Relaxed structures from a DFT study of N on Ge's site in Ge (Fd-3m)

They can include metastable forms and reference structures, such as a clean host or a free molecule. Learned potentials proposed many of the starting structures, and made any amorphous part.

A periodic cell (Ge127N, charge -2, net moment 1 μB), relaxed in r2SCAN with forces of up to 0.18 eV/Å left:
128
Lattice="11.353 -11.353 0 11.353 0 11.353 0 -11.353 11.353" pbc="T T T"
N 11.533 -11.17 1.237
Ge 10.772 -9.555 2.006
Ge 1.799 -0.581 2
Ge 7.873 -6.433 2.1
Ge 4.921 -3.481 2.099
Ge 12.046 -13.482 3.548
Ge 9.223 -10.66 3.549
Ge 6.409 -7.799 3.529
Ge 3.552 -4.941 3.53
Ge 4.986 -6.368 4.935
Ge 10.676 -6.43 4.901
Ge 4.922 -0.678 4.898
Ge 10.626 -12.083 4.978
Ge 7.817 -9.225 4.955
Ge 13.488 -9.218 4.957
Ge 2.13 -3.536 4.956
Ge 7.815 -3.539 4.959
Ge 12.072 -16.309 6.375
Ge 9.216 -13.49 6.404
Ge 14.907 -13.463 6.358
Ge 6.394 -10.633 6.377
Ge 12.061 -10.644 6.37
Ge 3.57 -7.782 6.362
Ge 9.242 -7.798 6.359
Ge 6.395 -4.955 6.373
Ge 10.645 -14.912 7.812
Ge 7.796 -12.063 7.811
Ge 13.486 -12.061 7.795
Ge 4.988 -9.204 7.785
Ge 10.647 -9.224 7.796
Ge 16.327 -9.221 7.802
Ge 2.151 -6.363 7.782
Ge 7.837 -6.368 7.786
Ge 13.486 -6.38 7.801
Ge 4.986 -3.517 7.787
Ge 10.675 -3.484 7.847
Ge 7.872 -0.68 7.848
Ge 12.193 -19.173 9.241
Ge 9.235 -16.337 9.239
Ge 14.922 -16.296 9.2
Ge 6.369 -13.472 9.238
Ge 12.068 -13.481 9.218
Ge 17.763 -13.463 9.216
Ge 9.223 -10.637 9.219
Ge 14.905 -10.641 9.217
Ge 3.532 -10.515 9.24
Ge 6.409 -7.783 9.2
Ge 12.064 -7.801 9.218
Ge 9.242 -4.943 9.216
Ge 10.695 -17.779 10.61
Ge 7.806 -14.904 10.64
Ge 13.487 -14.906 10.639
Ge 10.645 -12.064 10.639
Ge 16.329 -12.06 10.642
Ge 4.932 -12.014 10.609
Ge 7.802 -9.221 10.64
Ge 13.486 -9.224 10.64
Ge 19.17 -9.219 10.642
Ge 4.99 -6.365 10.622
Ge 10.649 -6.379 10.642
Ge 16.329 -6.381 10.64
Ge 7.818 -3.537 10.642
Ge 13.49 -3.541 10.639
Ge 1.983 -9.373 10.792
Ge 10.769 -0.591 10.948
Ge 14.884 -19.173 11.937
Ge 9.344 -19.265 12.045
Ge 3.442 -13.366 12.04
Ge 6.389 -16.317 12.069
Ge 12.069 -16.335 12.056
Ge 17.748 -16.31 12.053
Ge 9.223 -13.482 12.06
Ge 14.903 -13.482 12.056
Ge 20.579 -13.48 12.08
Ge 6.369 -10.637 12.057
Ge 12.063 -10.642 12.058
Ge 17.751 -10.644 12.062
Ge 9.225 -7.802 12.056
Ge 14.906 -7.8 12.055
Ge 12.063 -4.955 12.062
Ge 13.518 -17.776 13.436
Ge 4.932 -9.189 13.436
Ge 10.653 -14.905 13.474
Ge 16.316 -14.911 13.482
Ge 7.803 -12.055 13.475
Ge 13.488 -12.061 13.482
Ge 19.149 -12.081 13.501
Ge 10.648 -9.221 13.482
Ge 16.329 -9.223 13.478
Ge 7.797 -6.393 13.48
Ge 13.488 -6.379 13.478
Ge 10.629 -3.56 13.501
Ge 14.793 -21.974 14.784
Ge 12.079 -19.261 14.784
Ge 17.724 -19.171 14.891
Ge 9.233 -16.327 14.891
Ge 14.888 -16.336 14.89
Ge 20.569 -16.339 14.907
Ge 6.377 -13.471 14.89
Ge 12.065 -13.48 14.9
Ge 17.721 -13.49 14.906
Ge 9.225 -10.64 14.899
Ge 14.906 -10.637 14.9
Ge 12.068 -7.798 14.898
Ge 16.321 -17.741 16.317
Ge 13.488 -14.903 16.321
Ge 19.158 -14.905 16.323
Ge 10.656 -12.052 16.324
Ge 16.318 -12.063 16.33
Ge 7.806 -9.222 16.322
Ge 13.488 -9.219 16.323
Ge 10.647 -6.392 16.331
Ge 17.74 -22.001 17.736
Ge 14.9 -19.158 17.735
Ge 12.056 -16.316 17.735
Ge 17.739 -16.323 17.739
Ge 9.235 -13.47 17.745
Ge 20.586 -19.17 17.753
Ge 14.89 -13.473 17.753
Ge 12.071 -10.634 17.755
Ge 19.166 -17.74 19.16
Ge 16.324 -14.899 19.159
Ge 13.524 -12.015 19.192
Ge 10.695 -9.185 19.195
Ge 17.745 -19.157 20.577
Ge 14.903 -16.316 20.576
Ge 20.69 -21.971 20.677
Ge 12.087 -13.371 20.672

A periodic cell (Ge53N, charge -1), relaxed in r2SCAN with forces of up to 0.15 eV/Å left:
54
Lattice="8.5147 -8.5147 0 8.5147 0 8.5147 0 -8.5147 8.5147" pbc="T T T"
N 8.933 -8.094 1.032
Ge 7.923 -6.646 1.976
Ge 1.863 -0.592 1.975
Ge 4.969 -3.543 2.117
Ge 9.216 -10.634 3.536
Ge 6.397 -7.812 3.536
Ge 3.554 -4.96 3.547
Ge 10.641 -6.385 4.945
Ge 7.79 -9.24 4.967
Ge 4.971 -6.375 4.953
Ge 2.138 -3.546 4.956
Ge 7.822 -3.532 4.966
Ge 4.978 -0.692 4.966
Ge 9.243 -13.497 6.414
Ge 6.376 -10.653 6.4
Ge 12.072 -10.637 6.379
Ge 3.535 -7.784 6.409
Ge 9.221 -7.807 6.381
Ge 6.392 -4.956 6.378
Ge 7.8 -12.078 7.798
Ge 4.951 -9.228 7.796
Ge 10.642 -9.227 7.795
Ge 7.8 -6.386 7.795
Ge 13.484 -6.379 7.802
Ge 4.992 -3.522 7.786
Ge 10.651 -3.547 7.802
Ge 2.027 -6.491 7.9
Ge 7.958 -0.558 8.102
Ge 6.44 -13.546 9.247
Ge 12.049 -13.49 9.186
Ge 3.481 -10.588 9.246
Ge 9.222 -10.648 9.223
Ge 14.915 -10.631 9.249
Ge 6.379 -7.806 9.223
Ge 12.063 -7.809 9.228
Ge 9.22 -4.968 9.229
Ge 10.643 -12.078 10.627
Ge 7.806 -9.222 10.638
Ge 4.945 -6.386 10.627
Ge 10.642 -6.388 10.642
Ge 13.467 -9.238 10.656
Ge 7.79 -3.566 10.657
Ge 11.988 -16.341 11.994
Ge 9.203 -13.551 11.993
Ge 14.883 -13.508 12.073
Ge 12.04 -10.659 12.071
Ge 6.384 -10.643 12.071
Ge 9.225 -7.805 12.076
Ge 13.475 -12.07 13.478
Ge 10.649 -9.221 13.492
Ge 7.808 -6.383 13.494
Ge 12.055 -13.49 14.901
Ge 14.972 -16.32 14.99
Ge 9.228 -10.572 14.99

A periodic cell (Ge53N, charge -1), relaxed in r2SCAN with forces of up to 0.15 eV/Å left:
54
Lattice="8.5147 -8.5147 0 8.5147 0 8.5147 0 -8.5147 8.5147" pbc="T T T"
Ge 8.102 -6.484 2.011
Ge 2.028 -0.416 2.01
Ge 4.953 -3.565 2.105
Ge 9.229 -10.58 3.475
Ge 6.451 -7.798 3.477
Ge 3.542 -4.974 3.558
Ge 7.802 -9.228 4.949
Ge 7.785 -3.561 4.938
Ge 4.95 -0.733 4.932
Ge 4.946 -6.413 4.973
Ge 10.661 -6.368 4.968
Ge 2.101 -3.57 4.972
Ge 12.051 -10.657 6.373
Ge 6.391 -10.637 6.388
Ge 9.227 -7.802 6.378
Ge 6.372 -4.978 6.374
Ge 9.197 -13.572 6.484
Ge 3.456 -7.828 6.487
Ge 7.795 -12.062 7.806
Ge 4.965 -9.235 7.805
Ge 10.646 -9.225 7.791
Ge 7.804 -6.385 7.792
Ge 13.492 -6.404 7.777
Ge 4.942 -3.572 7.781
Ge 10.625 -3.537 7.78
Ge 7.926 -0.58 7.887
Ge 1.988 -6.523 8.137
Ge 14.92 -10.624 9.135
Ge 6.45 -13.558 9.223
Ge 12.067 -13.474 9.248
Ge 3.474 -10.583 9.226
Ge 9.23 -10.642 9.229
Ge 6.386 -7.8 9.229
Ge 12.066 -7.806 9.223
Ge 9.224 -4.965 9.223
N 9.658 -15.888 9.722
Ge 7.805 -9.224 10.642
Ge 13.51 -9.236 10.603
Ge 10.635 -6.396 10.639
Ge 7.792 -3.522 10.601
Ge 10.673 -12.032 10.657
Ge 4.991 -6.36 10.653
Ge 6.371 -10.661 12.044
Ge 12.069 -16.292 12.059
Ge 9.255 -13.471 12.06
Ge 14.935 -13.456 12.07
Ge 12.089 -10.603 12.075
Ge 9.22 -7.808 12.083
Ge 13.488 -12.055 13.474
Ge 10.62 -9.248 13.502
Ge 7.777 -6.408 13.498
Ge 14.893 -16.386 14.911
Ge 12.074 -13.469 14.914
Ge 9.159 -10.645 14.92

A periodic cell (Ge53N, charge -1), relaxed in HSE06:
54
Lattice="8.5147 -8.5147 0 8.5147 0 8.5147 0 -8.5147 8.5147" pbc="T T T"
Ge 7.96 -6.514 1.91
Ge 1.995 -0.561 1.911
Ge 4.97 -3.544 2.137
Ge 9.281 -10.598 3.5
Ge 6.433 -7.745 3.5
Ge 3.548 -4.967 3.561
Ge 7.811 -9.218 4.915
Ge 10.639 -6.39 4.919
Ge 4.944 -6.391 4.989
Ge 2.123 -3.573 4.989
Ge 7.813 -3.521 4.984
Ge 4.991 -0.701 4.984
Ge 6.396 -10.627 6.362
Ge 12.07 -10.648 6.391
Ge 9.225 -7.805 6.368
Ge 6.383 -4.958 6.391
Ge 9.201 -13.544 6.45
Ge 3.481 -7.821 6.45
Ge 7.779 -12.064 7.795
Ge 4.958 -9.248 7.796
Ge 10.643 -9.222 7.795
Ge 7.807 -6.388 7.795
Ge 13.49 -6.366 7.794
Ge 4.964 -3.55 7.818
Ge 10.666 -3.545 7.793
Ge 1.901 -6.607 7.985
Ge 8.038 -0.482 7.973
N 9.221 -16.321 9.239
Ge 11.995 -13.546 9.22
Ge 9.224 -10.654 9.222
Ge 14.97 -10.577 9.206
Ge 6.371 -7.804 9.222
Ge 12.078 -7.805 9.223
Ge 9.225 -4.955 9.222
Ge 6.411 -13.508 9.252
Ge 3.519 -10.621 9.252
Ge 10.633 -12.081 10.647
Ge 7.804 -9.223 10.631
Ge 13.512 -9.212 10.642
Ge 4.944 -6.396 10.648
Ge 10.646 -6.385 10.632
Ge 7.817 -3.522 10.641
Ge 12.018 -16.372 12.018
Ge 9.174 -13.524 12.018
Ge 14.898 -13.473 12.041
Ge 12.072 -10.643 12.041
Ge 6.389 -10.639 12.076
Ge 9.225 -7.804 12.068
Ge 13.483 -12.061 13.465
Ge 10.653 -9.238 13.466
Ge 7.79 -6.378 13.465
Ge 12.055 -13.494 14.878
Ge 14.963 -16.312 14.964
Ge 9.238 -10.585 14.965

A periodic cell (Ge53N, charge -2, net moment 1 μB), relaxed in HSE06:
54
Lattice="8.5147 -8.5147 0 8.5147 0 8.5147 0 -8.5147 8.5147" pbc="T T T"
N 8.758 -8.27 1.511
Ge 4.99 -3.522 2.105
Ge 7.919 -6.664 2.157
Ge 1.847 -0.597 2.156
Ge 3.561 -4.952 3.527
Ge 9.171 -10.7 3.576
Ge 6.329 -7.855 3.576
Ge 7.76 -9.268 4.982
Ge 4.964 -6.369 4.953
Ge 10.651 -6.377 4.976
Ge 2.145 -3.55 4.955
Ge 7.84 -3.5 5.007
Ge 5.013 -0.673 5.009
Ge 9.259 -13.513 6.347
Ge 3.514 -7.771 6.342
Ge 6.343 -10.686 6.412
Ge 12.092 -10.653 6.386
Ge 9.208 -7.821 6.379
Ge 6.376 -4.939 6.385
Ge 7.814 -12.114 7.77
Ge 4.913 -9.216 7.767
Ge 10.646 -9.237 7.79
Ge 1.848 -6.668 7.789
Ge 7.791 -6.385 7.789
Ge 13.497 -6.372 7.803
Ge 4.987 -3.529 7.849
Ge 10.654 -3.534 7.804
Ge 15.064 -10.481 9.037
Ge 11.941 -13.603 9.063
Ge 9.215 -10.671 9.209
Ge 6.355 -7.815 9.208
Ge 12.072 -7.812 9.226
Ge 9.215 -4.96 9.226
Ge 6.477 -13.569 9.266
Ge 3.457 -10.553 9.263
Ge 10.64 -12.139 10.575
Ge 13.521 -9.276 10.571
Ge 7.799 -9.229 10.619
Ge 4.889 -6.389 10.577
Ge 10.64 -6.39 10.632
Ge 7.752 -3.509 10.57
Ge 12.023 -16.328 12.049
Ge 9.216 -13.519 12.049
Ge 14.866 -13.492 11.983
Ge 12.052 -10.678 11.983
Ge 6.395 -10.632 12.09
Ge 9.217 -7.813 12.065
Ge 13.465 -12.079 13.429
Ge 10.669 -9.259 13.434
Ge 7.775 -6.358 13.434
Ge 12.07 -13.473 14.912
Ge 15.022 -16.293 15.016
Ge 9.246 -10.524 15.019
Ge 8.37 -8.659 16.614

A periodic cell (Ge53N, charge -3), relaxed in HSE06:
54
Lattice="8.5147 -8.5147 0 8.5147 0 8.5147 0 -8.5147 8.5147" pbc="T T T"
N 8.818 -8.204 1.641
Ge 4.973 -3.539 2.084
Ge 7.941 -6.635 2.218
Ge 1.872 -0.569 2.214
Ge 3.551 -4.964 3.532
Ge 9.184 -10.713 3.579
Ge 6.314 -7.843 3.58
Ge 7.754 -9.275 4.969
Ge 4.936 -6.386 4.974
Ge 10.657 -6.371 4.969
Ge 2.129 -3.578 4.974
Ge 7.847 -3.513 4.976
Ge 4.999 -0.663 4.975
Ge 9.243 -13.551 6.357
Ge 6.341 -10.689 6.412
Ge 12.098 -10.657 6.368
Ge 3.476 -7.789 6.353
Ge 9.207 -7.824 6.37
Ge 6.371 -4.933 6.368
Ge 7.799 -12.137 7.775
Ge 4.89 -9.232 7.772
Ge 10.655 -9.239 7.784
Ge 1.852 -6.665 7.83
Ge 7.79 -6.377 7.782
Ge 13.512 -6.404 7.756
Ge 5.027 -3.489 7.846
Ge 10.621 -3.52 7.756
Ge 11.969 -13.574 9.019
Ge 15.133 -10.416 8.979
Ge 9.215 -10.681 9.198
Ge 6.346 -7.815 9.196
Ge 12.086 -7.809 9.222
Ge 9.221 -4.949 9.223
Ge 6.461 -13.603 9.273
Ge 3.422 -10.568 9.27
Ge 13.547 -9.281 10.55
Ge 7.75 -3.485 10.548
Ge 10.669 -12.134 10.562
Ge 7.793 -9.235 10.609
Ge 4.895 -6.361 10.561
Ge 10.628 -6.404 10.628
Ge 12.04 -16.309 12.039
Ge 9.233 -13.5 12.042
Ge 14.891 -13.485 11.976
Ge 12.059 -10.652 11.976
Ge 6.377 -10.649 12.07
Ge 9.207 -7.824 12.075
Ge 13.469 -12.075 13.412
Ge 10.632 -9.299 13.454
Ge 7.735 -6.394 13.453
Ge 12.076 -13.467 14.909
Ge 15.022 -16.403 15.027
Ge 9.135 -10.523 15.031
Ge 8.443 -8.586 16.704

A periodic cell (Ge53N, net moment 1 μB), relaxed in HSE06:
54
Lattice="8.5147 -8.5147 0 8.5147 0 8.5147 0 -8.5147 8.5147" pbc="T T T"
Ge 7.97 -6.525 1.919
Ge 1.985 -0.554 1.922
Ge 4.973 -3.543 2.132
Ge 9.241 -10.603 3.502
Ge 6.43 -7.781 3.501
Ge 3.551 -4.964 3.552
Ge 7.809 -9.219 4.931
Ge 10.651 -6.382 4.932
Ge 4.962 -6.375 4.972
Ge 2.138 -3.554 4.971
Ge 7.806 -3.534 4.969
Ge 4.982 -0.712 4.97
Ge 9.196 -13.536 6.435
Ge 6.393 -10.635 6.363
Ge 12.068 -10.639 6.391
Ge 3.493 -7.83 6.434
Ge 9.23 -7.8 6.367
Ge 6.392 -4.961 6.391
Ge 7.796 -12.053 7.783
Ge 4.971 -9.236 7.783
Ge 10.646 -9.214 7.79
Ge 7.813 -6.387 7.79
Ge 13.489 -6.367 7.781
Ge 4.971 -3.545 7.797
Ge 10.662 -3.548 7.782
Ge 1.923 -6.588 7.974
Ge 8.02 -0.498 7.967
N 9.227 -16.315 9.215
Ge 6.423 -13.505 9.212
Ge 12.011 -13.535 9.234
Ge 3.522 -10.612 9.212
Ge 9.229 -10.643 9.215
Ge 14.962 -10.583 9.228
Ge 6.383 -7.804 9.215
Ge 12.077 -7.797 9.215
Ge 9.23 -4.957 9.215
Ge 10.646 -12.061 10.633
Ge 7.807 -9.223 10.624
Ge 13.497 -9.211 10.632
Ge 4.965 -6.39 10.634
Ge 10.652 -6.379 10.624
Ge 7.814 -3.537 10.631
Ge 12.031 -16.331 12.017
Ge 9.221 -13.513 12.016
Ge 14.903 -13.475 12.043
Ge 12.074 -10.638 12.043
Ge 6.394 -10.637 12.068
Ge 9.23 -7.801 12.051
Ge 13.488 -12.058 13.455
Ge 10.654 -9.226 13.451
Ge 7.803 -6.379 13.451
Ge 14.964 -16.291 14.946
Ge 12.068 -13.479 14.878
Ge 9.259 -10.583 14.948

A periodic cell (Ge53N, charge -1), relaxed in DD-RSH-CAM:
54
Lattice="8.5147 -8.5147 0 8.5147 0 8.5147 0 -8.5147 8.5147" pbc="T T T"
Ge 7.966 -6.521 1.906
Ge 1.988 -0.555 1.907
Ge 4.97 -3.544 2.136
Ge 9.287 -10.597 3.498
Ge 6.435 -7.739 3.498
Ge 3.548 -4.968 3.563
Ge 7.812 -9.217 4.911
Ge 10.639 -6.391 4.915
Ge 4.943 -6.394 4.99
Ge 2.121 -3.574 4.991
Ge 7.815 -3.52 4.986
Ge 4.992 -0.699 4.986
Ge 6.397 -10.626 6.362
Ge 12.071 -10.649 6.391
Ge 9.224 -7.805 6.367
Ge 6.381 -4.957 6.391
Ge 9.206 -13.549 6.454
Ge 3.476 -7.815 6.454
Ge 7.78 -12.065 7.794
Ge 4.956 -9.246 7.795
Ge 10.643 -9.222 7.794
Ge 7.806 -6.388 7.794
Ge 13.492 -6.367 7.793
Ge 4.964 -3.55 7.822
Ge 10.665 -3.544 7.792
Ge 1.895 -6.612 7.991
Ge 8.043 -0.477 7.979
N 9.221 -16.321 9.241
Ge 11.991 -13.551 9.213
Ge 9.225 -10.655 9.222
Ge 14.974 -10.573 9.199
Ge 6.37 -7.803 9.222
Ge 12.079 -7.806 9.223
Ge 9.224 -4.954 9.223
Ge 6.415 -13.511 9.255
Ge 3.515 -10.617 9.255
Ge 10.634 -12.084 10.646
Ge 7.804 -9.223 10.63
Ge 13.516 -9.213 10.642
Ge 4.94 -6.395 10.647
Ge 10.646 -6.385 10.631
Ge 7.817 -3.519 10.641
Ge 12.016 -16.378 12.016
Ge 9.169 -13.525 12.016
Ge 14.899 -13.474 12.039
Ge 12.072 -10.643 12.039
Ge 6.39 -10.638 12.077
Ge 9.225 -7.804 12.069
Ge 13.483 -12.061 13.464
Ge 10.653 -9.238 13.467
Ge 7.79 -6.377 13.466
Ge 12.055 -13.495 14.878
Ge 14.968 -16.317 14.967
Ge 9.232 -10.58 14.968

A periodic cell (Ge53N, charge -2, net moment 1 μB), relaxed in DD-RSH-CAM:
54
Lattice="8.5147 -8.5147 0 8.5147 0 8.5147 0 -8.5147 8.5147" pbc="T T T"
N 8.751 -8.277 1.513
Ge 7.925 -6.668 2.148
Ge 4.992 -3.52 2.101
Ge 1.844 -0.592 2.147
Ge 3.563 -4.95 3.524
Ge 9.172 -10.7 3.574
Ge 6.329 -7.854 3.574
Ge 7.76 -9.268 4.982
Ge 4.963 -6.367 4.953
Ge 10.651 -6.377 4.975
Ge 2.147 -3.551 4.955
Ge 7.843 -3.494 5.011
Ge 5.019 -0.669 5.013
Ge 3.512 -7.771 6.344
Ge 9.259 -13.515 6.351
Ge 6.342 -10.687 6.412
Ge 12.094 -10.651 6.387
Ge 9.208 -7.821 6.377
Ge 6.377 -4.937 6.385
Ge 7.812 -12.114 7.772
Ge 4.912 -9.216 7.769
Ge 10.646 -9.236 7.788
Ge 1.838 -6.678 7.796
Ge 7.791 -6.386 7.787
Ge 13.499 -6.371 7.807
Ge 10.654 -3.533 7.808
Ge 4.986 -3.53 7.852
Ge 15.07 -10.475 9.025
Ge 11.934 -13.61 9.058
Ge 9.214 -10.67 9.208
Ge 6.356 -7.816 9.207
Ge 12.071 -7.811 9.226
Ge 9.215 -4.962 9.226
Ge 6.482 -13.572 9.274
Ge 3.455 -10.548 9.271
Ge 10.637 -12.142 10.573
Ge 13.524 -9.276 10.565
Ge 7.799 -9.228 10.619
Ge 4.886 -6.392 10.575
Ge 10.639 -6.391 10.635
Ge 7.752 -3.506 10.564
Ge 12.023 -16.335 12.048
Ge 9.209 -13.519 12.047
Ge 14.865 -13.492 11.978
Ge 12.053 -10.68 11.977
Ge 6.395 -10.631 12.091
Ge 9.217 -7.814 12.068
Ge 13.466 -12.079 13.426
Ge 10.668 -9.263 13.434
Ge 7.772 -6.358 13.434
Ge 12.071 -13.472 14.912
Ge 15.03 -16.298 15.025
Ge 9.241 -10.516 15.029
Ge 8.376 -8.654 16.621

A periodic cell (Ge53N, charge -3), relaxed in DD-RSH-CAM:
54
Lattice="8.5147 -8.5147 0 8.5147 0 8.5147 0 -8.5147 8.5147" pbc="T T T"
N 8.816 -8.206 1.635
Ge 4.972 -3.54 2.072
Ge 7.95 -6.645 2.214
Ge 1.862 -0.561 2.209
Ge 3.554 -4.96 3.527
Ge 9.182 -10.712 3.582
Ge 6.315 -7.845 3.584
Ge 7.753 -9.276 4.977
Ge 4.934 -6.384 4.974
Ge 10.657 -6.371 4.97
Ge 2.131 -3.58 4.974
Ge 7.847 -3.504 4.972
Ge 5.007 -0.663 4.971
Ge 9.24 -13.551 6.359
Ge 6.339 -10.691 6.418
Ge 12.097 -10.651 6.364
Ge 3.475 -7.792 6.354
Ge 9.208 -7.823 6.368
Ge 6.377 -4.934 6.364
Ge 7.8 -12.136 7.78
Ge 4.891 -9.231 7.777
Ge 10.65 -9.24 7.78
Ge 1.848 -6.669 7.835
Ge 7.789 -6.382 7.779
Ge 13.514 -6.405 7.763
Ge 5.027 -3.488 7.84
Ge 10.62 -3.518 7.763
Ge 11.967 -13.576 9.019
Ge 15.137 -10.411 8.972
Ge 9.214 -10.677 9.199
Ge 6.35 -7.817 9.197
Ge 12.076 -7.808 9.218
Ge 9.222 -4.959 9.219
Ge 6.473 -13.61 9.28
Ge 3.415 -10.557 9.277
Ge 13.546 -9.274 10.543
Ge 7.757 -3.487 10.542
Ge 10.665 -12.131 10.562
Ge 7.793 -9.235 10.61
Ge 4.898 -6.365 10.561
Ge 10.629 -6.404 10.632
Ge 12.039 -16.311 12.037
Ge 9.231 -13.501 12.041
Ge 14.891 -13.482 11.974
Ge 12.063 -10.652 11.974
Ge 6.374 -10.651 12.061
Ge 9.206 -7.824 12.074
Ge 13.469 -12.075 13.414
Ge 10.627 -9.301 13.454
Ge 7.733 -6.399 13.453
Ge 12.077 -13.467 14.912
Ge 15.03 -16.413 15.037
Ge 9.126 -10.516 15.042
Ge 8.447 -8.582 16.715

A periodic cell (Ge53N, net moment 1 μB), relaxed in DD-RSH-CAM:
54
Lattice="8.5147 -8.5147 0 8.5147 0 8.5147 0 -8.5147 8.5147" pbc="T T T"
Ge 7.978 -6.531 1.912
Ge 1.976 -0.547 1.914
Ge 4.973 -3.543 2.133
Ge 9.245 -10.6 3.5
Ge 6.434 -7.774 3.498
Ge 3.55 -4.964 3.553
Ge 7.81 -9.216 4.929
Ge 10.65 -6.384 4.931
Ge 4.961 -6.376 4.973
Ge 2.135 -3.554 4.973
Ge 7.809 -3.534 4.971
Ge 4.983 -0.712 4.972
Ge 9.2 -13.542 6.439
Ge 6.395 -10.635 6.362
Ge 12.068 -10.64 6.391
Ge 3.49 -7.83 6.436
Ge 9.229 -7.8 6.368
Ge 6.391 -4.96 6.391
Ge 7.798 -12.052 7.783
Ge 4.971 -9.238 7.783
Ge 10.647 -9.213 7.79
Ge 7.812 -6.387 7.79
Ge 13.489 -6.366 7.782
Ge 4.97 -3.545 7.802
Ge 10.661 -3.549 7.782
Ge 1.916 -6.597 7.98
Ge 8.028 -0.49 7.973
N 9.227 -16.315 9.218
Ge 6.427 -13.507 9.215
Ge 12.006 -13.54 9.23
Ge 3.518 -10.61 9.215
Ge 9.231 -10.643 9.215
Ge 14.966 -10.578 9.223
Ge 6.383 -7.805 9.215
Ge 12.077 -7.795 9.215
Ge 9.229 -4.958 9.215
Ge 10.646 -12.063 10.632
Ge 7.808 -9.223 10.623
Ge 13.499 -9.208 10.632
Ge 4.963 -6.392 10.634
Ge 10.651 -6.378 10.623
Ge 7.814 -3.536 10.63
Ge 12.027 -16.338 12.014
Ge 9.218 -13.515 12.014
Ge 14.902 -13.475 12.042
Ge 12.075 -10.639 12.041
Ge 9.23 -7.801 12.05
Ge 6.395 -10.637 12.068
Ge 10.653 -9.227 13.449
Ge 7.804 -6.378 13.449
Ge 13.488 -12.057 13.454
Ge 14.967 -16.293 14.949
Ge 12.067 -13.479 14.877
Ge 9.255 -10.578 14.952
